Relaxed structures: Bi2InSbS2Te4

Sheets with different numbers of (001) layers were taken from layered Bi2InSbS2Te4, stacked as in the bulk. Indices refer to the conventional cell of the ordered crystal (Pm). Each sheet stands free in vacuum, and its atoms and in-plane lattice relaxed.

A sheet of Bi2InSbS2Te4 (Pm), 1 layer, relaxed in PBE+D3(BJ):
10
Lattice="7.2568 0 0 0 4.164 0 0 0 19.8606" pbc="T T F"
Te 2.424 0 6.489
Te 6.061 2.082 6.505
Sb 4.779 0 8.117
In 1.246 2.082 8.175
S 0.18 0 9.745
S 3.446 2.082 9.798
Bi 2.401 0 11.523
Bi 6.074 2.082 11.544
Te 4.88 0 13.337
Te 1.164 2.082 13.376

A sheet of Bi2InSbS2Te4 (Pm), 2 layers, relaxed in PBE+D3(BJ):
20
Lattice="7.2675 0 0 0 4.1707 0 0 0 29.5323" pbc="T T F"
Te 2.437 0 6.481
Te 6.077 2.085 6.491
Sb 4.799 0 8.104
In 1.256 2.085 8.161
S 0.184 0 9.728
S 3.471 2.085 9.782
Bi 2.412 0 11.488
Bi 6.101 2.085 11.536
Te 4.876 0 13.321
Te 1.201 2.085 13.357
Te 7.256 0 16.194
Te 3.652 2.085 16.18
Sb 2.361 0 17.796
In 6.087 2.085 17.884
S 5.023 0 19.436
S 1.053 2.085 19.483
Bi 7.257 0 21.204
Bi 3.657 2.085 21.235
Te 2.467 0 23.025
Te 6.021 2.085 23.053

A sheet of Bi2InSbS2Te4 (Pm), 3 layers, relaxed in PBE+D3(BJ):
30
Lattice="7.2776 0 0 0 4.1754 0 0 0 39.204" pbc="T T F"
Te 2.451 0 6.512
Te 6.094 2.088 6.524
Sb 4.815 0 8.134
In 1.267 2.088 8.189
S 0.195 0 9.754
S 3.482 2.088 9.808
Bi 2.423 0 11.509
Bi 6.118 2.088 11.556
Te 4.892 0 13.338
Te 1.209 2.088 13.374
Te 7.274 0 16.189
Te 3.66 2.088 16.169
Sb 2.374 0 17.787
In 6.098 2.088 17.871
S 5.031 0 19.418
S 1.07 2.088 19.469
Bi 7.27 0 21.169
Bi 3.677 2.088 21.22
Te 2.457 0 23.003
Te 6.057 2.088 23.031
Te 4.85 0 25.845
Te 1.237 2.088 25.836
Sb 7.223 0 27.448
In 3.677 2.088 27.532
S 2.615 0 29.082
S 5.911 2.088 29.13
Bi 4.848 0 30.848
Bi 1.245 2.088 30.877
Te 0.054 0 32.664
Te 3.61 2.088 32.693
